Crystal record: LaCo3B4O12 (C2)

The starting structure is that of LaFe3B4O12 (R32), with Fe replaced by Co.

Method
VASP relaxed the atoms and the lattice in PBE+U, with PBE PAW potentials (B, O, Co, La), a 520 eV cutoff, Gaussian smearing of 0.05 eV, U = 3.32 eV on Co d and 4×4×4 k-points along the computed cell's own vectors. r2SCAN was run once at that geometry, with no U, from the same starting spins. The spins are collinear and spin–orbit coupling is left out, so no moment has an orbital part. An atom's moment is the part within a sphere round it, so the atoms' moments needn't add up to the cell's. In a test, such moments on V to Ni lay typically 0.2 to 0.4 μB from measured ordered moments. In a test, a search of spin orders like the one below ended with antiparallel spins for three in four known antiferromagnets, and with parallel ones for seven in eight ferromagnets.

Computing times, on virtual CPUs of a shared server
Method | k-points | Work | Runs | Total CPU time
PBE+U (VASP) | 4×4×4 | 1 cell of 20 atoms, relaxed | 16 | 5.4 h
r2SCAN (VASP) | 4×4×4 | 1 cell of 20 atoms, fixed geometry | 1 | 48 min
A total includes any relaxation, mostly from another method's geometry, and further runs for band edges, spin states, other properties or references, whose cells and meshes can differ.

The PBE+U formation energy is against the pure elements, each relaxed by the same method but with no U on Co. It includes the fitted corrections of Wang et al. (2021) that the Materials Project uses: −0.687 eV for each O and −1.638 eV for each Co. In a test on known compounds, such values lay typically 0.05 eV per atom from measured enthalpies, and over 0.18 in one case of ten. It doesn't show whether the crystal is stable against other compounds.

Structure
The crystal is monoclinic, C2 (No. 5), with a = 7.589 Å, b = 9.815 Å, c = 5.988 Å, β = 111.9°. These and the sites are of the conventional cell, and the computed one has 20 atoms.

Element | Site | Position | Spin moment in PBE+U (μB) | Spin moment in r2SCAN (μB)
B | 4c | 0.2244, 0.2801, 0.0566 | 0.00 | 0.00
B | 2b | 0, 0.9431, 1/2 | 0.02 | 0.01
B | 2b | 0, 0.4970, 1/2 | 0.00 | 0.00
O | 4c | 0.2078, 0.4182, 0.0263 | −0.09 | −0.09
O | 4c | 0.0936, 0.8794, 0.3717 | 0.09 | 0.09
O | 4c | 0.1788, 0.2087, 0.2266 | 0.15 | 0.17
O | 2b | 0, 0.3549, 1/2 | 0.22 | 0.25
O | 4c | 0.0629, 0.5688, 0.3433 | −0.09 | −0.11
O | 2b | 0, 0.0864, 1/2 | 0.18 | 0.19
O | 4c | 0.2153, 0.7015, 0.0954 | 0.07 | 0.09
Co | 4c | 0.2189, 0.2252, 0.5571 | 3.15 | 3.11
Co | 2a | 0, 0.5459, 0 | −3.12 | −3.08
La | 2a | 0, 0.0090, 0 | 0.01 | 0.01

Results
Property | Method and value
Net spin moment of the 20-atom cell | PBE+U gives 4.00 μB, r2SCAN gives 4.00 μB
Formation energy | PBE+U gives −2.364 eV/atom
Volume | PBE+U gives 10.35 Å³ per atom

In PBE+U the state given has antiparallel spins that don't cancel, and a gap at the computed k-points. Its spins started with sizes of 4 μB on Co. The crystal was first relaxed from a start with parallel spins, and one other pattern of signs was then tried at that geometry. That lay 66 meV per atom of Co below the first state, so it was relaxed in its turn and is the one given. The first had parallel spins, with a net moment of 12.00 μB for this cell. An order that wasn't tried may lie lower. The same was done from low starting moments on Co, which ended 10 meV per atom higher, with no moment on Co. The relaxation kept the symmetry of the atoms and their starting spins. Any distortions of under 0.02 Å were then averaged out. The crystal started in the space group R32 and ended in C2. That change may belong to this one state at 0 K, and need not be seen in a sample.